Relaxed structures from a DFT study of N on P's site in AlP (F-43m)

They can include metastable forms and reference structures, such as a clean host or a free molecule. Learned potentials proposed many of the starting structures, and made any amorphous part.

A periodic cell (Al27NP26), relaxed in r2SCAN:
54
Lattice="-8.2175 0 8.2175 0 8.2175 8.2175 -8.2175 8.2175 0" pbc="T T T"
Al -8.221 5.489 2.742
Al -10.943 8.214 2.744
P -4.11 4.11 4.105
P -6.838 6.903 4.054
P -9.533 9.603 4.055
Al -8.216 2.744 5.493
Al -2.737 2.74 5.478
Al -10.952 5.478 5.477
Al -5.476 5.481 5.479
Al -13.69 8.216 5.487
Al -8.22 8.216 5.466
P -9.585 6.851 6.847
P -6.847 9.589 6.841
P -9.581 12.329 6.849
P -6.829 4.061 6.901
P -4.109 6.856 6.851
P -12.376 9.601 6.899
Al -10.943 2.744 8.216
Al -13.69 5.486 8.214
Al -8.217 5.467 8.215
Al -10.963 8.217 8.214
Al -5.481 8.223 8.221
Al -8.21 10.954 8.221
Al -10.955 13.697 8.219
Al -16.238 8.408 8.409
Al -13.886 10.759 8.408
P -9.532 4.06 9.602
P -6.844 6.845 9.585
P -12.377 6.905 9.593
N -15.062 9.586 9.587
P -9.587 9.59 9.587
P -4.099 9.589 9.586
P -12.379 12.276 9.57
P -6.847 12.335 9.589
P -9.531 15.123 9.576
Al -13.884 8.405 10.765
Al -16.241 10.761 10.763
Al -10.954 5.48 10.954
Al -8.208 8.221 10.952
Al -10.966 10.961 10.955
Al -5.479 10.952 10.951
Al -13.691 13.683 10.959
P -9.582 6.856 12.323
P -12.377 9.58 12.271
P -6.847 9.592 12.332
P -15.079 12.275 12.272
P -9.585 12.325 12.326
P -12.324 15.066 12.326
Al -8.212 5.481 13.693
Al -10.954 8.222 13.696
Al -13.693 10.96 13.684
P -9.532 9.578 15.12
P -12.322 12.329 15.062
P -15.07 15.121 15.119

A periodic cell (Al27NP26, charge +2), relaxed in r2SCAN:
54
Lattice="-8.2175 0 8.2175 0 8.2175 8.2175 -8.2175 8.2175 0" pbc="T T T"
Al -10.963 8.214 2.791
Al -8.073 10.811 2.91
Al -2.889 5.636 3.006
Al -5.213 7.957 3.061
P -4.069 4.017 4.104
P -6.899 6.844 4.116
P -9.582 9.537 4.212
Al -5.419 5.477 5.437
Al -2.73 8.162 5.441
Al -5.497 0.02 5.516
Al -10.964 5.484 5.485
Al -8.217 8.187 5.591
Al -10.969 10.93 5.612
Al -5.45 10.955 5.589
Al -8.186 13.707 5.609
P -6.844 4.121 6.669
P -4.102 6.848 6.825
P -9.612 6.804 6.92
P -6.836 9.576 6.908
P -9.596 12.34 6.916
P -12.461 9.613 6.988
Al -8.099 5.44 8.136
Al -2.706 10.829 8.132
Al -5.46 8.193 8.242
Al -10.959 8.255 8.236
Al -5.52 13.692 8.233
Al -8.225 0.367 8.299
Al -5.849 2.746 8.296
Al -2.764 5.501 8.251
Al -8.22 10.951 8.252
N -7.525 2.047 9.182
P -8.894 3.401 9.191
P -12.302 6.819 9.602
P -6.84 6.813 9.591
P -9.6 9.592 9.607
P -4.075 9.575 9.59
P -12.459 12.3 9.559
P -6.855 12.335 9.603
P -9.561 15.202 9.565
Al -8.193 8.219 10.915
Al -5.484 10.928 10.91
Al -10.996 10.996 10.89
Al -8.258 13.732 10.887
Al -13.693 13.699 11.006
P -9.644 12.385 12.245
P -9.495 6.814 12.333
P -12.317 9.641 12.342
P -6.837 9.577 12.289
P -15.015 12.318 12.425
P -12.345 15.083 12.375
Al -8.253 10.985 13.541
P -9.597 9.581 14.891
P -12.279 12.348 15.139
P -15.086 15.203 15.205

A periodic cell (Al27NP26, charge -2), relaxed in r2SCAN:
54
Lattice="-8.2175 0 8.2175 0 8.2175 8.2175 -8.2175 8.2175 0" pbc="T T T"
Al -8.237 5.504 2.75
Al -2.75 5.469 2.734
Al -10.931 8.207 2.762
P -4.116 4.106 4.123
P -6.827 6.909 4.059
P -9.546 9.624 4.058
Al -8.226 2.751 5.513
Al -5.499 5.469 5.488
Al -13.684 8.211 5.52
Al -8.253 8.211 5.451
Al -2.748 8.218 5.486
Al -10.961 10.922 5.489
Al -8.209 13.687 5.486
P -9.597 6.839 6.849
P -6.861 9.577 6.843
P -6.803 4.03 6.922
P -4.115 6.839 6.857
P -12.386 9.625 6.91
P -9.593 12.326 6.852
Al -10.928 2.744 8.217
Al -8.239 5.422 8.208
Al -13.699 5.503 8.219
Al -10.999 8.207 8.205
Al -5.486 8.208 8.228
Al -8.234 10.942 8.224
Al -10.958 13.684 8.244
Al -16.255 8.417 8.456
Al -13.88 10.683 8.459
P -9.545 4.053 9.631
P -6.858 6.818 9.591
P -12.381 6.894 9.621
N -15.079 9.552 9.603
P -9.614 9.58 9.595
P -4.1 9.581 9.592
P -12.388 12.266 9.552
P -6.859 12.328 9.594
P -9.548 15.117 9.563
Al -13.895 8.413 10.735
Al -16.269 10.687 10.736
Al -8.226 8.209 10.959
Al -5.478 10.945 10.964
Al -11.003 10.962 10.969
Al -13.695 13.638 10.975
P -9.595 6.842 12.334
P -12.392 9.558 12.295
P -6.855 9.581 12.344
P -15.126 12.247 12.264
P -9.59 12.324 12.323
P -12.337 15.055 12.337
Al -13.707 10.966 13.676
Al -10.966 13.676 13.703
P -9.542 9.561 15.106
P -12.344 12.324 15.081
P -15.105 15.128 15.131

A periodic cell (Al27NP26, charge -1, atomic moments summing to 0.2 μB), relaxed in r2SCAN:
54
Lattice="-8.2175 0 8.2175 0 8.2175 8.2175 -8.2175 8.2175 0" pbc="T T T"
Al -5.479 2.74 2.74
Al -8.226 5.506 2.745
Al -10.934 8.22 2.752
P -4.111 4.118 4.112
P -6.83 6.914 4.056
P -9.539 9.627 4.056
Al -8.216 2.755 5.504
Al -10.957 5.477 5.479
Al -5.488 5.483 5.482
Al -13.682 8.222 5.508
Al -8.234 8.223 5.455
Al -10.956 10.95 5.482
P -9.588 6.853 6.848
P -6.852 9.593 6.839
P -6.814 4.056 6.91
P -4.11 6.856 6.852
P -12.376 9.626 6.902
P -9.584 12.336 6.851
Al -10.933 2.754 8.216
Al -13.691 5.508 8.214
Al -8.225 5.452 8.213
Al -10.981 8.221 8.208
Al -5.482 8.226 8.223
Al -8.218 10.957 8.223
Al -10.955 13.7 8.232
Al -16.24 8.424 8.435
Al -13.882 10.727 8.43
P -9.535 4.062 9.62
P -6.846 6.84 9.587
P -12.376 6.909 9.61
N -15.069 9.58 9.589
P -9.599 9.592 9.59
P -4.098 9.594 9.588
P -12.381 12.28 9.559
P -6.848 12.343 9.589
P -9.537 15.128 9.569
Al -13.892 8.421 10.747
Al -16.25 10.725 10.749
Al -10.957 5.483 10.953
Al -8.211 8.224 10.953
Al -10.983 10.97 10.96
Al -13.692 13.666 10.966
P -9.586 6.861 12.327
P -12.381 9.576 12.28
P -6.846 9.593 12.339
P -15.107 12.269 12.267
P -9.585 12.331 12.325
P -12.33 15.069 12.33
Al -10.958 8.231 13.7
Al -13.699 10.971 13.674
Al -16.427 13.702 13.697
P -9.534 9.578 15.114
P -12.332 12.334 15.069
P -15.089 15.133 15.124

A periodic cell (Al64NP63), relaxed in r2SCAN:
128
Lattice="-10.9567 0 10.9567 0 10.9567 10.9567 -10.9567 10.9567 0" pbc="T T T"
Al -10.958 8.232 2.741
Al -13.681 10.955 2.741
P -9.581 9.656 4.04
P -12.258 12.334 4.04
P -4.102 4.106 4.105
P -6.852 6.856 4.105
Al -8.223 8.249 5.447
Al -13.664 13.691 5.446
Al -10.954 5.482 5.483
Al -5.479 5.478 5.477
Al -13.695 8.218 5.478
Al -2.739 8.219 5.478
Al -16.43 10.96 5.483
Al -10.959 10.955 5.463
P -9.574 6.848 6.848
P -4.109 6.848 6.848
P -12.324 9.59 6.845
P -6.852 9.592 6.841
P -15.065 12.341 6.848
P -9.587 12.327 6.839
P -12.323 15.063 6.841
P -6.852 4.107 6.854
Al -10.957 2.74 8.234
Al -8.223 5.446 8.25
Al -13.696 5.478 8.218
Al -16.436 8.218 8.218
Al -10.953 8.213 8.213
Al -5.479 8.219 8.218
Al -19.171 10.955 8.233
Al -13.7 10.96 8.213
Al -8.22 10.96 8.216
Al -16.467 13.691 8.249
Al -10.953 13.692 8.215
Al -13.695 16.435 8.218
P -12.324 6.846 9.589
P -6.851 6.843 9.59
P -15.068 9.59 9.589
P -9.588 9.586 9.586
P -4.102 9.592 9.591
P -12.328 12.327 9.585
P -6.846 12.328 9.585
P -15.072 15.063 9.591
P -9.586 15.068 9.585
P -12.323 17.812 9.591
P -9.579 4.041 9.656
P -17.873 12.334 9.656
Al -13.68 2.74 10.956
Al -16.43 5.482 10.959
Al -10.958 5.462 10.956
Al -19.172 8.233 10.955
Al -13.7 8.213 10.96
Al -8.22 8.215 10.96
Al -16.45 10.955 10.954
Al -10.957 10.956 10.956
Al -5.476 10.96 10.96
Al -13.698 13.693 10.96
Al -8.217 13.697 10.956
Al -16.467 16.403 10.962
Al -10.953 16.437 10.96
Al -13.664 19.206 10.962
Al -21.713 11.156 11.158
Al -19.375 13.494 11.158
P -12.257 4.041 12.334
P -15.065 6.848 12.339
P -9.587 6.841 12.327
P -12.328 9.587 12.325
P -6.846 9.586 12.327
P -17.873 9.657 12.333
N -20.544 12.327 12.326
P -15.074 12.327 12.326
P -9.587 12.328 12.326
P -4.101 12.327 12.327
P -17.873 14.997 12.318
P -12.328 15.068 12.327
P -6.846 15.068 12.325
P -15.065 17.805 12.313
P -9.587 17.814 12.326
P -12.257 20.613 12.32
Al -19.374 11.155 13.496
Al -21.713 13.494 13.495
Al -13.663 5.446 13.691
Al -16.466 8.249 13.69
Al -10.954 8.215 13.693
Al -13.698 10.96 13.693
Al -8.217 10.956 13.696
Al -16.451 13.697 13.697
Al -10.957 13.697 13.696
Al -5.476 13.693 13.693
Al -19.172 16.419 13.697
Al -13.7 16.439 13.694
Al -8.22 16.437 13.693
Al -16.431 19.17 13.692
P -17.873 12.32 14.996
P -20.552 14.998 14.996
P -12.323 6.843 15.062
P -15.072 9.592 15.062
P -9.586 9.587 15.067
P -12.328 12.328 15.067
P -6.846 12.327 15.067
P -15.069 15.064 15.063
P -9.588 15.068 15.067
P -17.807 17.803 15.063
P -12.324 17.808 15.064
P -15.063 20.546 15.063
Al -16.466 10.962 16.403
Al -10.953 10.96 16.437
Al -19.173 13.697 16.419
Al -13.7 13.693 16.439
Al -8.221 13.693 16.438
Al -21.909 16.403 16.403
Al -16.435 16.435 16.435
Al -19.177 19.169 16.439
P -12.322 9.592 17.811
P -15.065 12.315 17.805
P -9.586 12.326 17.813
P -17.807 15.064 17.801
P -12.324 15.064 17.808
P -20.557 17.805 17.805
P -15.066 17.807 17.804
P -17.806 20.546 17.806
Al -13.664 10.962 19.206
Al -16.431 13.693 19.17
Al -19.177 16.439 19.17
Al -21.908 19.206 19.206
P -15.062 15.064 20.546
P -17.807 17.808 20.546
P -12.257 12.319 20.613
P -20.55 20.614 20.613

A periodic cell (Al27NP26), relaxed in HSE06:
54
Lattice="-8.2175 0 8.2175 0 8.2175 8.2175 -8.2175 8.2175 0" pbc="T T T"
Al -8.221 5.489 2.742
Al -10.943 8.214 2.744
P -4.11 4.11 4.105
P -6.838 6.903 4.054
P -9.533 9.603 4.055
Al -8.216 2.744 5.493
Al -2.737 2.74 5.478
Al -10.952 5.478 5.477
Al -5.476 5.481 5.479
Al -13.69 8.216 5.487
Al -8.22 8.216 5.466
P -9.585 6.851 6.847
P -6.847 9.589 6.841
P -9.581 12.329 6.849
P -6.829 4.061 6.901
P -4.109 6.856 6.851
P -12.376 9.601 6.899
Al -10.943 2.744 8.216
Al -13.69 5.486 8.214
Al -8.217 5.467 8.215
Al -10.963 8.217 8.214
Al -5.481 8.223 8.221
Al -8.21 10.954 8.221
Al -10.955 13.697 8.219
Al -16.238 8.408 8.409
Al -13.886 10.759 8.408
P -9.532 4.06 9.602
P -6.844 6.845 9.585
P -12.377 6.905 9.593
N -15.062 9.586 9.587
P -9.587 9.59 9.587
P -4.099 9.589 9.586
P -12.379 12.276 9.57
P -6.847 12.335 9.589
P -9.531 15.123 9.576
Al -13.884 8.405 10.765
Al -16.241 10.761 10.763
Al -10.954 5.48 10.954
Al -8.208 8.221 10.952
Al -10.966 10.961 10.955
Al -5.479 10.952 10.951
Al -13.691 13.683 10.959
P -9.582 6.856 12.323
P -12.377 9.58 12.271
P -6.847 9.592 12.332
P -15.079 12.275 12.272
P -9.585 12.325 12.326
P -12.324 15.066 12.326
Al -8.212 5.481 13.693
Al -10.954 8.222 13.696
Al -13.693 10.96 13.684
P -9.532 9.578 15.12
P -12.322 12.329 15.062
P -15.07 15.121 15.119

A periodic cell (Al27NP26, charge -1, net moment 1 μB), relaxed in HSE06:
54
Lattice="-8.2175 0 8.2175 0 8.2175 8.2175 -8.2175 8.2175 0" pbc="T T T"
Al -5.479 2.74 2.74
Al -8.226 5.506 2.745
Al -10.934 8.22 2.752
P -4.111 4.118 4.112
P -6.83 6.914 4.056
P -9.539 9.627 4.056
Al -8.216 2.755 5.504
Al -10.957 5.477 5.479
Al -5.488 5.483 5.482
Al -13.682 8.222 5.508
Al -8.234 8.223 5.455
Al -10.956 10.95 5.482
P -9.588 6.853 6.848
P -6.852 9.593 6.839
P -6.814 4.056 6.91
P -4.11 6.856 6.852
P -12.376 9.626 6.902
P -9.584 12.336 6.851
Al -10.933 2.754 8.216
Al -13.691 5.508 8.214
Al -8.225 5.452 8.213
Al -10.981 8.221 8.208
Al -5.482 8.226 8.223
Al -8.218 10.957 8.223
Al -10.955 13.7 8.232
Al -16.24 8.424 8.435
Al -13.882 10.727 8.43
P -9.535 4.062 9.62
P -6.846 6.84 9.587
P -12.376 6.909 9.61
N -15.069 9.58 9.589
P -9.599 9.592 9.59
P -4.098 9.594 9.588
P -12.381 12.28 9.559
P -6.848 12.343 9.589
P -9.537 15.128 9.569
Al -13.892 8.421 10.747
Al -16.25 10.725 10.749
Al -10.957 5.483 10.953
Al -8.211 8.224 10.953
Al -10.983 10.97 10.96
Al -13.692 13.666 10.966
P -9.586 6.861 12.327
P -12.381 9.576 12.28
P -6.846 9.593 12.339
P -15.107 12.269 12.267
P -9.585 12.331 12.325
P -12.33 15.069 12.33
Al -10.958 8.231 13.7
Al -13.699 10.971 13.674
Al -16.427 13.702 13.697
P -9.534 9.578 15.114
P -12.332 12.334 15.069
P -15.089 15.133 15.124

A periodic cell (Al27NP26, charge +2), relaxed in HSE06:
54
Lattice="-8.2175 0 8.2175 0 8.2175 8.2175 -8.2175 8.2175 0" pbc="T T T"
Al -10.956 8.204 2.788
Al -8.069 10.805 2.908
Al -2.898 5.645 3.021
Al -5.21 7.953 3.072
P -4.068 3.998 4.105
P -6.907 6.841 4.124
P -9.59 9.544 4.205
Al -5.41 5.477 5.432
Al -2.733 8.152 5.438
Al -10.966 5.489 5.48
Al -13.707 8.232 5.525
Al -8.225 8.196 5.588
Al -10.965 10.923 5.623
Al -5.458 10.963 5.589
Al -8.181 13.705 5.621
P -6.836 4.121 6.666
P -4.107 6.851 6.835
P -9.615 6.805 6.921
P -6.832 9.572 6.904
P -9.598 12.341 6.923
P -12.471 9.623 6.993
Al -8.093 5.441 8.131
Al -2.709 10.822 8.125
Al -10.961 8.264 8.229
Al -8.216 10.947 8.245
Al -5.529 13.693 8.223
Al -8.229 0.368 8.302
Al -5.851 2.749 8.301
Al -2.764 5.504 8.256
Al -5.462 8.197 8.252
N -7.525 2.046 9.184
P -8.891 3.396 9.18
P -12.458 12.3 9.547
P -12.304 6.818 9.594
P -6.835 6.805 9.597
P -9.6 9.598 9.603
P -4.068 9.574 9.598
P -6.86 12.337 9.598
P -9.556 15.2 9.556
Al -8.186 8.227 10.908
Al -5.495 10.922 10.906
Al -11.001 10.998 10.884
Al -8.261 13.732 10.885
Al -13.684 13.689 11.005
P -9.648 12.383 12.245
P -9.476 6.816 12.333
P -6.834 9.571 12.303
P -12.314 9.649 12.351
P -15.024 12.323 12.422
P -12.348 15.085 12.37
Al -8.253 10.987 13.541
P -9.596 9.574 14.885
P -12.275 12.352 15.136
P -15.095 15.214 15.209

A periodic cell (Al27NP26, charge -2), relaxed in HSE06:
54
Lattice="-8.2175 0 8.2175 0 8.2175 8.2175 -8.2175 8.2175 0" pbc="T T T"
Al -2.752 5.469 2.732
Al -8.241 5.501 2.752
Al -10.929 8.207 2.759
P -4.116 4.106 4.119
P -6.83 6.902 4.056
P -9.549 9.62 4.059
Al -8.247 8.211 5.447
Al -8.224 2.744 5.513
Al -5.498 5.467 5.487
Al -13.683 8.212 5.523
Al -2.746 8.215 5.486
Al -10.964 10.921 5.488
Al -8.212 13.686 5.49
P -9.592 6.841 6.849
P -6.864 9.578 6.847
P -6.815 4.036 6.917
P -4.116 6.84 6.856
P -12.382 9.617 6.912
P -9.594 12.321 6.853
Al -10.931 2.743 8.22
Al -8.237 5.425 8.215
Al -13.695 5.5 8.216
Al -11 8.204 8.21
Al -5.487 8.208 8.227
Al -8.232 10.946 8.228
Al -10.959 13.684 8.241
Al -16.258 8.42 8.46
Al -13.876 10.688 8.458
P -9.549 4.054 9.628
P -6.858 6.825 9.594
P -12.386 6.892 9.621
N -15.076 9.556 9.599
P -9.611 9.578 9.593
P -4.104 9.58 9.593
P -12.381 12.269 9.558
P -6.856 12.334 9.595
P -9.55 15.112 9.565
Al -13.892 8.42 10.736
Al -16.27 10.687 10.735
Al -8.227 8.209 10.96
Al -5.479 10.947 10.964
Al -11 10.96 10.967
Al -13.696 13.639 10.97
P -9.595 6.839 12.332
P -12.383 9.563 12.3
P -6.851 9.578 12.34
P -15.122 12.252 12.267
P -9.594 12.322 12.331
P -12.34 15.058 12.334
Al -13.712 10.961 13.673
Al -10.966 13.684 13.703
P -9.548 9.565 15.107
P -12.341 12.319 15.071
P -15.101 15.127 15.133

A periodic cell (Al27NP26), relaxed in DD-RSH-CAM:
54
Lattice="-8.2175 0 8.2175 0 8.2175 8.2175 -8.2175 8.2175 0" pbc="T T T"
Al -8.214 5.489 2.741
Al -10.942 8.215 2.74
P -4.11 4.112 4.104
P -6.836 6.905 4.055
P -9.533 9.599 4.055
Al -8.217 2.743 5.488
Al -2.736 2.742 5.477
Al -10.957 5.477 5.48
Al -5.477 5.477 5.48
Al 0 5.478 5.477
Al -13.686 8.213 5.492
Al -8.218 8.215 5.466
P -9.584 6.85 6.846
P -4.111 6.857 6.848
P -6.842 9.591 6.839
P -6.835 4.057 6.9
P -12.375 9.602 6.9
P -9.582 12.327 6.852
Al -10.94 2.74 8.214
Al -13.69 5.494 8.213
Al -8.217 5.464 8.214
Al -2.739 5.481 8.215
Al -10.967 8.213 8.212
Al -5.481 8.222 8.223
Al -8.21 10.95 8.221
Al -16.236 8.41 8.416
Al -13.887 10.759 8.414
P -9.532 4.058 9.598
P -6.846 6.845 9.588
P -12.376 6.904 9.596
N -15.064 9.592 9.585
P -9.595 9.591 9.585
P -4.102 9.593 9.587
P -12.373 12.275 9.574
P -6.843 12.336 9.583
P -9.531 15.119 9.579
Al -13.89 8.411 10.758
Al -16.238 10.759 10.762
Al -10.95 5.479 10.957
Al -8.211 8.225 10.95
Al -10.966 10.959 10.961
Al -5.482 10.953 10.954
Al -13.688 13.681 10.957
P -9.58 6.857 12.322
P -12.379 9.577 12.271
P -6.844 9.587 12.335
P -15.075 12.278 12.272
P -9.585 12.333 12.325
P -12.323 15.068 12.323
Al -10.952 8.22 13.695
Al -13.69 10.961 13.68
P -9.527 9.58 15.118
P -12.326 12.328 15.068
P -15.074 15.122 15.117

A periodic cell (Al27NP26, charge -1, net moment 1 μB), relaxed in DD-RSH-CAM:
54
Lattice="-8.2175 0 8.2175 0 8.2175 8.2175 -8.2175 8.2175 0" pbc="T T T"
Al -5.476 2.744 2.742
Al -8.225 5.505 2.745
Al -10.935 8.221 2.75
P -4.108 4.119 4.113
P -6.831 6.913 4.055
P -9.541 9.618 4.058
Al -8.218 2.751 5.504
Al -10.958 5.481 5.481
Al -5.487 5.482 5.482
Al -13.684 8.223 5.506
Al -8.231 8.222 5.455
Al -10.957 10.944 5.482
P -9.586 6.854 6.849
P -4.109 6.858 6.85
P -6.851 9.592 6.843
P -6.819 4.056 6.907
P -12.376 9.619 6.903
P -9.589 12.335 6.85
Al -10.934 2.752 8.219
Al -13.693 5.503 8.214
Al -8.222 5.452 8.213
Al -10.98 8.221 8.21
Al -5.482 8.222 8.223
Al -8.218 10.961 8.219
Al -10.956 13.7 8.23
Al -16.237 8.428 8.439
Al -13.884 10.724 8.432
P -9.537 4.065 9.614
P -6.852 6.845 9.591
P -12.38 6.909 9.603
N -15.068 9.582 9.591
P -9.595 9.595 9.588
P -4.103 9.594 9.588
P -12.377 12.279 9.563
P -6.849 12.341 9.591
P -9.538 15.128 9.572
Al -13.895 8.426 10.745
Al -16.248 10.723 10.749
Al -10.96 5.483 10.949
Al -8.217 8.225 10.958
Al -10.98 10.968 10.961
Al -13.691 13.67 10.961
P -9.586 6.853 12.328
P -12.38 9.581 12.283
P -6.846 9.595 12.335
P -15.097 12.276 12.266
P -9.586 12.334 12.328
P -12.33 15.071 12.328
Al -10.956 8.228 13.696
Al -13.702 10.971 13.675
Al -16.424 13.698 13.702
P -9.539 9.579 15.115
P -12.33 12.333 15.067
P -15.084 15.134 15.125

A periodic cell (Al27NP26, charge +2), relaxed in DD-RSH-CAM:
54
Lattice="-8.2175 0 8.2175 0 8.2175 8.2175 -8.2175 8.2175 0" pbc="T T T"
Al -10.956 8.205 2.788
Al -8.066 10.803 2.904
Al -2.897 5.644 3.019
Al -5.21 7.954 3.071
P -4.068 3.997 4.105
P -6.907 6.841 4.125
P -9.588 9.544 4.204
Al -5.409 5.476 5.432
Al -2.732 8.152 5.439
Al -10.966 5.489 5.48
Al -13.707 8.232 5.526
Al -8.225 8.196 5.589
Al -10.965 10.923 5.623
Al -5.458 10.963 5.589
Al -8.181 13.704 5.621
P -6.837 4.121 6.667
P -4.108 6.852 6.836
P -9.615 6.806 6.92
P -6.831 9.572 6.904
P -9.598 12.341 6.924
P -12.472 9.624 6.994
Al -8.096 5.44 8.133
Al -2.708 10.824 8.127
Al -10.962 8.265 8.229
Al -8.216 10.946 8.245
Al -5.529 13.693 8.223
Al -8.227 0.373 8.304
Al -5.855 2.747 8.303
Al -2.764 5.504 8.255
Al -5.462 8.197 8.253
N -7.524 2.045 9.185
P -8.888 3.392 9.176
P -12.459 12.299 9.546
P -12.304 6.818 9.592
P -6.835 6.805 9.598
P -9.6 9.598 9.602
P -4.068 9.575 9.598
P -6.86 12.336 9.598
P -9.555 15.202 9.556
Al -8.186 8.227 10.908
Al -5.495 10.922 10.906
Al -11.001 10.998 10.884
Al -8.261 13.732 10.885
Al -13.685 13.688 11.005
P -9.648 12.384 12.244
P -9.475 6.816 12.334
P -6.834 9.57 12.303
P -12.314 9.65 12.352
P -15.024 12.322 12.421
P -12.348 15.085 12.37
Al -8.253 10.987 13.54
P -9.595 9.575 14.886
P -12.275 12.353 15.136
P -15.096 15.216 15.209

A periodic cell (Al27NP26, charge -2), relaxed in DD-RSH-CAM:
54
Lattice="-8.2175 0 8.2175 0 8.2175 8.2175 -8.2175 8.2175 0" pbc="T T T"
Al -2.752 5.469 2.731
Al -8.241 5.501 2.752
Al -10.929 8.207 2.759
P -4.116 4.106 4.118
P -6.83 6.902 4.056
P -9.547 9.621 4.058
Al -8.247 8.21 5.446
Al -8.224 2.744 5.514
Al -5.499 5.467 5.486
Al -13.684 8.212 5.523
Al -2.746 8.215 5.486
Al -10.965 10.92 5.488
Al -8.211 13.686 5.49
P -9.591 6.841 6.85
P -6.864 9.578 6.847
P -6.814 4.036 6.917
P -4.116 6.84 6.856
P -12.384 9.618 6.913
P -9.594 12.321 6.854
Al -10.931 2.743 8.22
Al -8.236 5.424 8.216
Al -13.695 5.5 8.215
Al -11 8.203 8.21
Al -5.487 8.207 8.227
Al -8.231 10.947 8.228
Al -10.959 13.684 8.242
Al -16.253 8.422 8.462
Al -13.882 10.686 8.46
P -9.548 4.053 9.63
P -6.858 6.826 9.594
P -12.388 6.894 9.622
N -15.076 9.556 9.599
P -9.611 9.579 9.593
P -4.104 9.58 9.593
P -12.383 12.268 9.556
P -6.856 12.334 9.595
P -9.549 15.114 9.565
Al -13.897 8.422 10.734
Al -16.265 10.684 10.733
Al -8.227 8.208 10.961
Al -5.48 10.947 10.964
Al -11 10.96 10.967
Al -13.697 13.638 10.97
P -9.595 6.839 12.333
P -12.384 9.562 12.299
P -6.851 9.578 12.34
P -15.124 12.253 12.267
P -9.594 12.321 12.331
P -12.341 15.057 12.333
Al -13.712 10.961 13.672
Al -10.966 13.684 13.703
P -9.547 9.563 15.108
P -12.341 12.319 15.071
P -15.102 15.127 15.134
